Relaxed structures: HfTiN2

Films of HfTiN2 with (010) faces were cut to different thicknesses. Each has the bulk's composition, and bare surfaces. The in-plane lattice was held at the bulk's, and all atoms relaxed.

HfTiN2 (Pmmn), relaxed in PBEsol (Quantum ESPRESSO):
{"group": "Pmmn", "origin": 2, "cell": {"a": 3.095, "b": 4.375, "c": 6.163}, "sites": [["Hf", "2a", 0.25, 0.25, 0.8658], ["N", "2b", 0.25, 0.75, 0.383], ["N", "2b", 0.25, 0.75, 0.8707], ["Ti", "2a", 0.25, 0.25, 0.3828]]}

The (010) surface of HfTiN2 (Pmmn), 4.4 Å film, relaxed in PBEsol (Quantum ESPRESSO):
8
Lattice="6.1627 0 0 0 3.0951 0 0 0 15.1876" pbc="T T F"
N 2.35 0 6.412
Hf 0.811 1.548 6.514
N 5.36 0 6.561
Ti 3.793 1.548 6.66
Ti 2.37 0 8.528
N 0.802 1.548 8.626
Hf 5.352 0 8.673
N 3.813 1.548 8.776

The (010) surface of HfTiN2 (Pmmn), 6.6 Å film, relaxed in PBEsol (Quantum ESPRESSO):
12
Lattice="6.1627 0 0 0 3.0951 0 0 0 17.3751" pbc="T T F"
N 2.351 0 6.449
N 5.367 0 6.427
Hf 0.794 1.548 6.582
Ti 3.832 1.548 6.691
Ti 2.362 0 8.688
Hf 5.344 0 8.688
N 0.812 1.548 8.688
N 3.802 1.548 8.688
Ti 3.832 1.548 10.684
Hf 0.794 1.548 10.793
N 2.351 0 10.926
N 5.367 0 10.948

The (010) surface of HfTiN2 (Pmmn), 8.8 Å film, relaxed in PBEsol (Quantum ESPRESSO):
16
Lattice="6.1627 0 0 0 3.0951 0 0 0 19.5627" pbc="T T F"
N 2.359 0 6.494
N 5.369 0 6.453
Hf 0.792 1.548 6.558
Ti 3.855 1.548 6.696
N 0.812 1.548 8.627
Ti 2.362 0 8.742
Hf 5.347 0 8.713
N 3.799 1.548 8.702
Hf 0.816 1.548 10.849
Ti 3.8 1.548 10.82
N 2.363 0 10.86
N 5.351 0 10.935
Ti 2.308 0 12.867
Hf 5.37 0 13.005
N 0.794 1.548 13.11
N 3.803 1.548 13.069
